Relaxed structures: RhCo5Ni2

One point defect at a time was put into RhCo5Ni2: Ni vacancy; Co-on-Ni antisite. The perfect cell has 32 atoms. Its lattice was held, and the atoms relaxed.

RhCo5Ni2 (Pmmn), spin-polarized, relaxed in r2SCAN:
{"group": "Pmmn", "origin": 2, "cell": {"a": 4.059, "b": 10.104, "c": 4.334}, "sites": [["Co", "2a", 0.25, 0.25, 0.1834], ["Co", "4e", 0.25, 0.0037, 0.1656], ["Co", "4e", 0.25, 0.1192, 0.667], ["Ni", "4e", 0.25, 0.6233, 0.6668], ["Rh", "2b", 0.25, 0.75, 0.166]]}

A neutral Ni vacancy in RhCo5Ni2 (Pmmn), 32-atom cell, spin-polarized, relaxed in r2SCAN:
31
Lattice="-4.0585 0 -4.3341 4.0585 0 -4.3341 0 -10.1038 0" pbc="T T T"
Co 0.006 -8.791 -7.228
Ni -0.002 -6.333 -7.228
Ni -0.003 -3.768 -7.226
Co 0.026 -1.324 -7.19
Ni -2.029 -8.863 -5.78
Ni 2.029 -8.817 -5.777
Co -2.029 -6.375 -5.782
Co 2.029 -6.37 -5.78
Co -2.029 -3.714 -5.773
Co 2.029 -3.659 -5.787
Ni -2.029 -1.276 -5.776
Co -0.002 -7.616 -5.054
Rh 0.006 -5.043 -5.059
Co 0.025 -2.46 -5.053
Co 0.02 -0.017 -5.135
Rh 2.029 -0.042 -3.655
Co -2.029 -7.544 -3.624
Co 2.029 -7.549 -3.61
Co -2.029 -2.561 -3.617
Co 2.029 -2.553 -3.612
Rh -2.029 -0.029 -3.577
Co -2.029 -5.054 -3.539
Co 2.029 -5.053 -3.54
Co -0.006 -8.791 -2.894
Ni 0.002 -6.333 -2.894
Ni 0.003 -3.768 -2.892
Co -0.026 -1.324 -2.855
Co -0.02 -0.017 -0.801
Co 0.002 -7.616 -0.72
Rh -0.006 -5.043 -0.725
Co -0.025 -2.46 -0.719

A neutral Ni vacancy in RhCo5Ni2 (Pmmn), 32-atom cell, spin-polarized, relaxed in PBEsol:
31
Lattice="-4.0286 0 -4.3164 4.0286 0 -4.3164 0 -10.0165 0" pbc="T T T"
Co 0.001 -8.732 -7.195
Ni 0.001 -6.293 -7.183
Ni 0.003 -3.72 -7.179
Co 0.006 -1.303 -7.173
Ni -2.014 -8.772 -5.768
Ni 2.014 -8.723 -5.767
Co -2.014 -6.306 -5.758
Co 2.014 -6.298 -5.755
Co 2.014 -3.653 -5.764
Ni -2.014 -1.275 -5.765
Co -2.014 -3.689 -5.747
Co 0.007 -0.017 -5.116
Co 0 -7.549 -5.031
Rh 0.006 -4.997 -5.019
Co 0.03 -2.432 -5.039
Rh 2.014 -0.042 -3.667
Co -2.014 -7.485 -3.61
Co 2.014 -7.487 -3.599
Co -2.014 -2.538 -3.603
Co 2.014 -2.539 -3.602
Rh -2.014 -0.03 -3.57
Co -2.014 -5.013 -3.527
Co 2.014 -5.013 -3.518
Co -0.001 -8.732 -2.879
Ni -0.001 -6.293 -2.866
Ni -0.003 -3.72 -2.863
Co -0.006 -1.303 -2.856
Co -0.007 -0.017 -0.799
Co 0 -7.549 -0.714
Rh -0.006 -4.997 -0.703
Co -0.03 -2.432 -0.722

A neutral Co-on-Ni antisite in RhCo5Ni2 (Pmmn), 32-atom cell, spin-polarized, relaxed in r2SCAN:
32
Lattice="-4.0585 0 -4.3341 4.0585 0 -4.3341 0 -10.1038 0" pbc="T T T"
Co 0 -8.784 -7.227
Ni 0.002 -6.332 -7.221
Ni 0.003 -3.766 -7.217
Co -0.007 -1.322 -7.232
Ni -2.029 -8.817 -5.781
Ni 2.029 -8.819 -5.781
Co -2.029 -6.37 -5.775
Co 2.029 -6.363 -5.772
Co -2.029 -3.73 -5.776
Co 2.029 -3.747 -5.779
Ni -2.029 -1.284 -5.778
Co 2.029 -1.292 -5.781
Co 0.002 -7.613 -5.051
Co 0.01 -2.48 -5.055
Co 0.001 -0.003 -5.134
Rh -0.001 -5.049 -5.047
Co -2.029 -7.542 -3.616
Co 2.029 -7.542 -3.616
Co -2.029 -2.573 -3.624
Co 2.029 -2.566 -3.613
Rh -2.029 -0.001 -3.614
Rh 2.029 0.001 -3.616
Co -2.029 -5.054 -3.538
Co 2.029 -5.053 -3.532
Co 0 -8.784 -2.893
Ni -0.002 -6.332 -2.887
Ni -0.003 -3.766 -2.883
Co 0.007 -1.322 -2.898
Co -0.001 -0.003 -0.8
Co -0.002 -7.613 -0.717
Rh 0.001 -5.049 -0.713
Co -0.01 -2.48 -0.721

A neutral Co-on-Ni antisite in RhCo5Ni2 (Pmmn), 32-atom cell, spin-polarized, relaxed in PBEsol:
32
Lattice="-4.0286 0 -4.3164 4.0286 0 -4.3164 0 -10.0165 0" pbc="T T T"
Co -0.001 -8.719 -7.194
Ni 0 -6.288 -7.181
Ni -0.001 -3.727 -7.18
Co 0.002 -1.298 -7.192
Ni -2.014 -8.731 -5.77
Ni 2.014 -8.737 -5.77
Co -2.014 -6.308 -5.756
Co 2.014 -6.303 -5.757
Co -2.014 -3.712 -5.759
Co 2.014 -3.714 -5.758
Ni -2.014 -1.282 -5.768
Co 2.014 -1.282 -5.766
Co 0.004 -0.002 -5.109
Co 0.001 -7.549 -5.029
Rh -0.001 -5.007 -5.017
Co 0.005 -2.464 -5.028
Co -2.014 -7.477 -3.603
Co 2.014 -7.477 -3.605
Co -2.014 -2.544 -3.602
Co 2.014 -2.54 -3.604
Rh -2.014 -0.001 -3.613
Rh 2.014 -0.003 -3.613
Co -2.014 -5.006 -3.527
Co 2.014 -5.007 -3.526
Co 0.001 -8.719 -2.877
Ni 0 -6.288 -2.865
Ni 0.001 -3.727 -2.863
Co -0.002 -1.298 -2.875
Co -0.004 -0.002 -0.793
Co -0.001 -7.549 -0.713
Rh 0.001 -5.007 -0.701
Co -0.005 -2.464 -0.711
